Relaxed structures: ZrAs

Shear strain was applied to ZrAs between [11-20] and [0001]. The strain is the decrease of the right angle between them, in hundredths of a radian. Only the atoms relaxed in the strained cells.

ZrAs (P63/mmc), relaxed in rev-vdW-DF2 (VASP):
{"group": "P6_3/mmc", "cell": {"a": 3.816, "c": 12.914}, "sites": [["As", "2a", 0, 0, 0], ["As", "2c", "1/3", "2/3", 0.25], ["Zr", "4f", "1/3", "2/3", 0.6165]]}

ZrAs (P63/mmc), relaxed in SCAN+rVV10 (VASP):
{"group": "P6_3/mmc", "cell": {"a": 3.81, "c": 12.863}, "sites": [["As", "2a", 0, 0, 0], ["As", "2c", "1/3", "2/3", 0.25], ["Zr", "4f", "1/3", "2/3", 0.6164]]}

ZrAs (P63/mmc), relaxed in rSCAN (VASP):
{"group": "P6_3/mmc", "cell": {"a": 3.825, "c": 12.89}, "sites": [["As", "2a", 0, 0, 0], ["As", "2c", "1/3", "2/3", 0.25], ["Zr", "4f", "1/3", "2/3", 0.6166]]}

ZrAs (P63/mmc), +1.8% shear strain between [11-20] and [0001], relaxed in r2SCAN (our DFT code):
{"group": "C2/c", "cell": {"a": 3.831, "b": 6.635, "c": 12.897, "beta": 91.03}, "sites": [["As", "4a", 0, 0, 0], ["As", "4e", 0, 0.3335, 0.75], ["Zr", "8f", 0.0009, 0.3333, 0.1167]]}

ZrAs (P63/mmc), +1.8% shear strain between [11-20] and [0001], relaxed in PBEsol (our DFT code):
{"group": "C2/c", "cell": {"a": 3.781, "b": 6.549, "c": 12.831, "beta": 91.03}, "sites": [["As", "4a", 0, 0, 0], ["As", "4e", 0, 0.3336, 0.75], ["Zr", "8f", 0.001, 0.3333, 0.1164]]}

ZrAs (P63/mmc), +1.8% shear strain between [11-20] and [0001], relaxed in rev-vdW-DF2 (VASP):
{"group": "C2/c", "cell": {"a": 3.816, "b": 6.609, "c": 12.915, "beta": 91.03}, "sites": [["As", "4a", 0, 0, 0], ["As", "4e", 0, 0.3336, 0.75], ["Zr", "8f", 0.001, 0.3333, 0.1165]]}

ZrAs (P63/mmc), +1.8% shear strain between [11-20] and [0001], relaxed in SCAN+rVV10 (VASP):
{"group": "C2/c", "cell": {"a": 3.81, "b": 6.599, "c": 12.864, "beta": 91.03}, "sites": [["As", "4a", 0, 0, 0], ["As", "4e", 0, 0.3335, 0.75], ["Zr", "8f", 0.001, 0.3333, 0.1164]]}

ZrAs (P63/mmc), +1.8% shear strain between [11-20] and [0001], relaxed in rSCAN (VASP):
{"group": "C2/c", "cell": {"a": 3.825, "b": 6.626, "c": 12.89, "beta": 91.03}, "sites": [["As", "4a", 0, 0, 0], ["As", "4e", 0, 0.3336, 0.75], ["Zr", "8f", 0.0009, 0.3333, 0.1166]]}

ZrAs (P63/mmc), +3.6% shear strain between [11-20] and [0001], relaxed in r2SCAN (our DFT code):
{"group": "C2/c", "cell": {"a": 3.831, "b": 6.635, "c": 12.899, "beta": 92.06}, "sites": [["As", "4a", 0, 0, 0], ["As", "4e", 0, 0.3342, 0.75], ["Zr", "8f", 0.0018, 0.3331, 0.1166]]}

ZrAs (P63/mmc), +3.6% shear strain between [11-20] and [0001], relaxed in PBEsol (our DFT code):
{"group": "C2/c", "cell": {"a": 3.782, "b": 6.549, "c": 12.832, "beta": 92.06}, "sites": [["As", "4a", 0, 0, 0], ["As", "4e", 0, 0.3342, 0.75], ["Zr", "8f", 0.002, 0.3331, 0.1164]]}

ZrAs (P63/mmc), +3.6% shear strain between [11-20] and [0001], relaxed in rev-vdW-DF2 (VASP):
{"group": "C2/c", "cell": {"a": 3.816, "b": 6.609, "c": 12.916, "beta": 92.06}, "sites": [["As", "4a", 0, 0, 0], ["As", "4e", 0, 0.3342, 0.75], ["Zr", "8f", 0.002, 0.3331, 0.1165]]}

ZrAs (P63/mmc), +3.6% shear strain between [11-20] and [0001], relaxed in SCAN+rVV10 (VASP):
{"group": "C2/c", "cell": {"a": 3.811, "b": 6.599, "c": 12.866, "beta": 92.06}, "sites": [["As", "4a", 0, 0, 0], ["As", "4e", 0, 0.334, 0.75], ["Zr", "8f", 0.0019, 0.3332, 0.1163]]}

ZrAs (P63/mmc), +3.6% shear strain between [11-20] and [0001], relaxed in rSCAN (VASP):
{"group": "C2/c", "cell": {"a": 3.826, "b": 6.626, "c": 12.892, "beta": 92.06}, "sites": [["As", "4a", 0, 0, 0], ["As", "4e", 0, 0.3342, 0.75], ["Zr", "8f", 0.0019, 0.3331, 0.1165]]}

ZrAs (P63/mmc), +5.4% shear strain between [11-20] and [0001], relaxed in r2SCAN (our DFT code):
{"group": "C2/c", "cell": {"a": 3.832, "b": 6.635, "c": 12.902, "beta": 93.09}, "sites": [["As", "4a", 0, 0, 0], ["As", "4e", 0, 0.3352, 0.75], ["Zr", "8f", 0.0028, 0.3328, 0.1166]]}

ZrAs (P63/mmc), +5.4% shear strain between [11-20] and [0001], relaxed in PBEsol (our DFT code):
{"group": "C2/c", "cell": {"a": 3.782, "b": 6.549, "c": 12.835, "beta": 93.09}, "sites": [["As", "4a", 0, 0, 0], ["As", "4e", 0, 0.3353, 0.75], ["Zr", "8f", 0.003, 0.3328, 0.1163]]}

ZrAs (P63/mmc), +5.4% shear strain between [11-20] and [0001], relaxed in rev-vdW-DF2 (VASP):
{"group": "C2/c", "cell": {"a": 3.817, "b": 6.609, "c": 12.919, "beta": 93.09}, "sites": [["As", "4a", 0, 0, 0], ["As", "4e", 0, 0.3353, 0.75], ["Zr", "8f", 0.0031, 0.3328, 0.1165]]}

ZrAs (P63/mmc), +5.4% shear strain between [11-20] and [0001], relaxed in SCAN+rVV10 (VASP):
{"group": "C2/c", "cell": {"a": 3.812, "b": 6.599, "c": 12.868, "beta": 93.09}, "sites": [["As", "4a", 0, 0, 0], ["As", "4e", 0, 0.335, 0.75], ["Zr", "8f", 0.003, 0.333, 0.1163]]}

ZrAs (P63/mmc), +5.4% shear strain between [11-20] and [0001], relaxed in rSCAN (VASP):
{"group": "C2/c", "cell": {"a": 3.827, "b": 6.626, "c": 12.894, "beta": 93.09}, "sites": [["As", "4a", 0, 0, 0], ["As", "4e", 0, 0.3352, 0.75], ["Zr", "8f", 0.0029, 0.3328, 0.1165]]}
